Relaxed structures: Pt5Cu

In Pt5Cu, every Cu atom was replaced by Li, Mn or Zn. Each began in the structure of Pt5Cu, and the atoms and the lattice relaxed within its symmetry.

Pt5Cu (P4/mmm), relaxed in LDA (VASP):
{"group": "P4/mmm", "cell": {"a": 2.74, "c": 11.373}, "sites": [["Cu", "1d", 0.5, 0.5, 0.5], ["Pt", "1a", 0, 0, 0], ["Pt", "2g", 0, 0, 0.3467], ["Pt", "2h", 0.5, 0.5, 0.1727]]}

Pt5Cu (P4/mmm), relaxed in OFR2 (VASP):
{"group": "P4/mmm", "cell": {"a": 2.754, "c": 11.478}, "sites": [["Cu", "1d", 0.5, 0.5, 0.5], ["Pt", "1a", 0, 0, 0], ["Pt", "2g", 0, 0, 0.3461], ["Pt", "2h", 0.5, 0.5, 0.1723]]}

Pt5Cu (P4/mmm), relaxed in HSEsol (our DFT code):
{"group": "P4/mmm", "cell": {"a": 2.747, "c": 11.333}, "sites": [["Cu", "1d", 0.5, 0.5, 0.5], ["Pt", "1a", 0, 0, 0], ["Pt", "2g", 0, 0, 0.3441], ["Pt", "2h", 0.5, 0.5, 0.1701]]}

Pt5Cu (P4/mmm), relaxed in HSE06 (our DFT code):
{"group": "P4/mmm", "cell": {"a": 2.768, "c": 11.445}, "sites": [["Cu", "1d", 0.5, 0.5, 0.5], ["Pt", "1a", 0, 0, 0], ["Pt", "2g", 0, 0, 0.3432], ["Pt", "2h", 0.5, 0.5, 0.1696]]}

Pt5Cu (P4/mmm), relaxed in vdW-DF-cx (SIESTA):
{"group": "P4/mmm", "cell": {"a": 2.757, "c": 11.51}, "sites": [["Cu", "1d", 0.5, 0.5, 0.5], ["Pt", "1a", 0, 0, 0], ["Pt", "2g", 0, 0, 0.3456], ["Pt", "2h", 0.5, 0.5, 0.1723]]}

Pt5Li (P4/mmm), relaxed in PBEsol (our DFT code):
{"group": "P4/mmm", "cell": {"a": 2.738, "c": 11.576}, "sites": [["Li", "1d", 0.5, 0.5, 0.5], ["Pt", "1a", 0, 0, 0], ["Pt", "2g", 0, 0, 0.3432], ["Pt", "2h", 0.5, 0.5, 0.1711]]}

Pt5Li (P4/mmm), relaxed in OFR2 (VASP):
{"group": "P4/mmm", "cell": {"a": 2.737, "c": 11.662}, "sites": [["Li", "1d", 0.5, 0.5, 0.5], ["Pt", "1a", 0, 0, 0], ["Pt", "2g", 0, 0, 0.3424], ["Pt", "2h", 0.5, 0.5, 0.1706]]}

Pt5Li (P4/mmm), relaxed in HSE06 (our DFT code):
{"group": "P4/mmm", "cell": {"a": 2.765, "c": 11.368}, "sites": [["Li", "1d", 0.5, 0.5, 0.5], ["Pt", "1a", 0, 0, 0], ["Pt", "2g", 0, 0, 0.3463], ["Pt", "2h", 0.5, 0.5, 0.1709]]}

Pt5Mn (P4/mmm), spin-polarized, not the ground state, relaxed in PBEsol (our DFT code):
{"group": "P4/mmm", "cell": {"a": 2.756, "c": 11.611}, "sites": [["Mn", "1d", 0.5, 0.5, 0.5], ["Pt", "1a", 0, 0, 0], ["Pt", "2g", 0, 0, 0.3454], ["Pt", "2h", 0.5, 0.5, 0.1704]]}

Pt5Mn (P4/mmm), spin-polarized, not the ground state, relaxed in OFR2 (VASP):
{"group": "P4/mmm", "cell": {"a": 2.765, "c": 11.656}, "sites": [["Mn", "1d", 0.5, 0.5, 0.5], ["Pt", "1a", 0, 0, 0], ["Pt", "2g", 0, 0, 0.344], ["Pt", "2h", 0.5, 0.5, 0.1695]]}

Pt5Mn (P4/mmm), spin-polarized, not the ground state, relaxed in HSE06 (our DFT code):
{"group": "P4/mmm", "cell": {"a": 2.794, "c": 11.671}, "sites": [["Mn", "1d", 0.5, 0.5, 0.5], ["Pt", "1a", 0, 0, 0], ["Pt", "2g", 0, 0, 0.3385], ["Pt", "2h", 0.5, 0.5, 0.1653]]}

Pt5Zn (P4/mmm), relaxed in PBEsol (our DFT code):
{"group": "P4/mmm", "cell": {"a": 2.761, "c": 11.558}, "sites": [["Pt", "1a", 0, 0, 0], ["Pt", "2g", 0, 0, 0.3443], ["Pt", "2h", 0.5, 0.5, 0.1701], ["Zn", "1d", 0.5, 0.5, 0.5]]}

Pt5Zn (P4/mmm), relaxed in LDA (VASP):
{"group": "P4/mmm", "cell": {"a": 2.748, "c": 11.499}, "sites": [["Pt", "1a", 0, 0, 0], ["Pt", "2g", 0, 0, 0.3449], ["Pt", "2h", 0.5, 0.5, 0.1704], ["Zn", "1d", 0.5, 0.5, 0.5]]}

Pt5Zn (P4/mmm), relaxed in OFR2 (VASP):
{"group": "P4/mmm", "cell": {"a": 2.765, "c": 11.585}, "sites": [["Pt", "1a", 0, 0, 0], ["Pt", "2g", 0, 0, 0.3446], ["Pt", "2h", 0.5, 0.5, 0.1701], ["Zn", "1d", 0.5, 0.5, 0.5]]}

Pt5Zn (P4/mmm), relaxed in HSEsol (our DFT code):
{"group": "P4/mmm", "cell": {"a": 2.753, "c": 11.472}, "sites": [["Pt", "1a", 0, 0, 0], ["Pt", "2g", 0, 0, 0.3442], ["Pt", "2h", 0.5, 0.5, 0.1691], ["Zn", "1d", 0.5, 0.5, 0.5]]}

Pt5Zn (P4/mmm), relaxed in HSE06 (our DFT code):
{"group": "P4/mmm", "cell": {"a": 2.775, "c": 11.573}, "sites": [["Pt", "1a", 0, 0, 0], ["Pt", "2g", 0, 0, 0.3439], ["Pt", "2h", 0.5, 0.5, 0.1688], ["Zn", "1d", 0.5, 0.5, 0.5]]}

Pt5Zn (P4/mmm), relaxed in vdW-DF-cx (SIESTA):
{"group": "P4/mmm", "cell": {"a": 2.767, "c": 11.629}, "sites": [["Pt", "1a", 0, 0, 0], ["Pt", "2g", 0, 0, 0.344], ["Pt", "2h", 0.5, 0.5, 0.17], ["Zn", "1d", 0.5, 0.5, 0.5]]}

Pt5Li (P4/mmm), held on the lattice of Pt5Cu, relaxed in r2SCAN (our DFT code):
{"group": "P4/mmm", "cell": {"a": 2.764, "c": 11.527}, "sites": [["Li", "1d", 0.5, 0.5, 0.5], ["Pt", "1a", 0, 0, 0], ["Pt", "2g", 0, 0, 0.3451], ["Pt", "2h", 0.5, 0.5, 0.1715]]}

Pt5Li (P4/mmm), held on the lattice of Pt5Cu, relaxed in PBEsol (our DFT code):
{"group": "P4/mmm", "cell": {"a": 2.751, "c": 11.448}, "sites": [["Li", "1d", 0.5, 0.5, 0.5], ["Pt", "1a", 0, 0, 0], ["Pt", "2g", 0, 0, 0.3449], ["Pt", "2h", 0.5, 0.5, 0.1717]]}

Pt5Li (P4/mmm), held on the lattice of Pt5Cu, relaxed in OFR2 (VASP):
{"group": "P4/mmm", "cell": {"a": 2.754, "c": 11.476}, "sites": [["Li", "1d", 0.5, 0.5, 0.5], ["Pt", "1a", 0, 0, 0], ["Pt", "2g", 0, 0, 0.3449], ["Pt", "2h", 0.5, 0.5, 0.1715]]}

Pt5Li (P4/mmm), held on the lattice of Pt5Cu, relaxed in HSE06 (our DFT code):
{"group": "P4/mmm", "cell": {"a": 2.768, "c": 11.447}, "sites": [["Li", "1d", 0.5, 0.5, 0.5], ["Pt", "1a", 0, 0, 0], ["Pt", "2g", 0, 0, 0.3442], ["Pt", "2h", 0.5, 0.5, 0.1699]]}
